Relaxed structures: ScCuO2

Superlattices of ScCuO2 and ScNaO2 were built with (0001) interfaces. Each has n planes of Cu and then n of Na, and n was varied. Each stands free: its atoms and lattice relaxed, so the two kinds of layer share one in-plane lattice. The two pure crystals are given unstrained, in the same structure.

Sc2NaCuO4 (R-3m), 1 + 1 superlattice, unstable to distortion according to a learned potential, relaxed in PBEsol (VASP):
{"group": "R-3m", "cell": {"a": 3.209, "c": 35.905}, "sites": [["Cu", "3b", 0, 0, 0.5], ["Na", "3a", 0, 0, 0], ["O", "6c", 0, 0, 0.0586], ["O", "6c", 0, 0, 0.4494], ["Sc", "6c", 0, 0, 0.2454]]}

Sc2NaCuO4 (R-3m), 1 + 1 superlattice, unstable to distortion according to a learned potential, relaxed in r2SCAN (VASP):
{"group": "R-3m", "cell": {"a": 3.225, "c": 36.053}, "sites": [["Cu", "3b", 0, 0, 0.5], ["Na", "3a", 0, 0, 0], ["O", "6c", 0, 0, 0.0583], ["O", "6c", 0, 0, 0.4493], ["Sc", "6c", 0, 0, 0.2456]]}

Sc2NaCuO4 (R-3m), 1 + 1 superlattice, unstable to distortion according to a learned potential, relaxed in vdW-DF-cx (SIESTA):
{"group": "R-3m", "cell": {"a": 3.209, "c": 36.178}, "sites": [["Cu", "3b", 0, 0, 0.5], ["Na", "3a", 0, 0, 0], ["O", "6c", 0, 0, 0.0586], ["O", "6c", 0, 0, 0.4491], ["Sc", "6c", 0, 0, 0.2455]]}

Sc2NaCuO4 (R-3m), 2 + 2 superlattice, unstable to distortion according to a learned potential, relaxed in HSE06 (VASP):
{"group": "R-3m", "cell": {"a": 3.225, "c": 72.102}, "sites": [["Cu", "6c", 0, 0, 0.1271], ["Na", "6c", 0, 0, 0.3771], ["O", "6c", 0, 0, 0.1016], ["O", "6c", 0, 0, 0.1526], ["O", "6c", 0, 0, 0.3479], ["O", "6c", 0, 0, 0.4062], ["Sc", "3a", 0, 0, 0], ["Sc", "3b", 0, 0, 0.5], ["Sc", "6c", 0, 0, 0.2458]]}

Sc2NaCuO4 (R-3m), 2 + 2 superlattice, unstable to distortion according to a learned potential, relaxed in PBEsol (VASP):
{"group": "R-3m", "cell": {"a": 3.208, "c": 71.81}, "sites": [["Cu", "6c", 0, 0, 0.3727], ["Na", "6c", 0, 0, 0.1228], ["O", "6c", 0, 0, 0.0934], ["O", "6c", 0, 0, 0.152], ["O", "6c", 0, 0, 0.3474], ["O", "6c", 0, 0, 0.398], ["Sc", "3a", 0, 0, 0], ["Sc", "3b", 0, 0, 0.5], ["Sc", "6c", 0, 0, 0.2546]]}

Sc2NaCuO4 (R-3m), 2 + 2 superlattice, unstable to distortion according to a learned potential, relaxed in r2SCAN (VASP):
{"group": "R-3m", "cell": {"a": 3.225, "c": 72.12}, "sites": [["Cu", "6c", 0, 0, 0.1272], ["Na", "6c", 0, 0, 0.3771], ["O", "6c", 0, 0, 0.1018], ["O", "6c", 0, 0, 0.1525], ["O", "6c", 0, 0, 0.348], ["O", "6c", 0, 0, 0.4063], ["Sc", "3a", 0, 0, 0], ["Sc", "3b", 0, 0, 0.5], ["Sc", "6c", 0, 0, 0.2456]]}

ScNaO2 (R-3m), unstable to distortion according to a learned potential, relaxed in HSE06 (VASP):
{"group": "R-3m", "cell": {"a": 3.221, "c": 18.94}, "sites": [["Na", "3a", 0, 0, 0], ["O", "6c", 0, 0, 0.111], ["Sc", "3b", 0, 0, 0.5]]}

ScNaO2 (R-3m), unstable to distortion according to a learned potential, relaxed in r2SCAN (VASP):
{"group": "R-3m", "cell": {"a": 3.225, "c": 18.957}, "sites": [["Na", "3a", 0, 0, 0], ["O", "6c", 0, 0, 0.1109], ["Sc", "3b", 0, 0, 0.5]]}

ScNaO2 (R-3m), unstable to distortion according to a learned potential, relaxed in vdW-DF-cx (SIESTA):
{"group": "R-3m", "cell": {"a": 3.214, "c": 19.042}, "sites": [["Na", "3a", 0, 0, 0], ["O", "6c", 0, 0, 0.1113], ["Sc", "3b", 0, 0, 0.5]]}
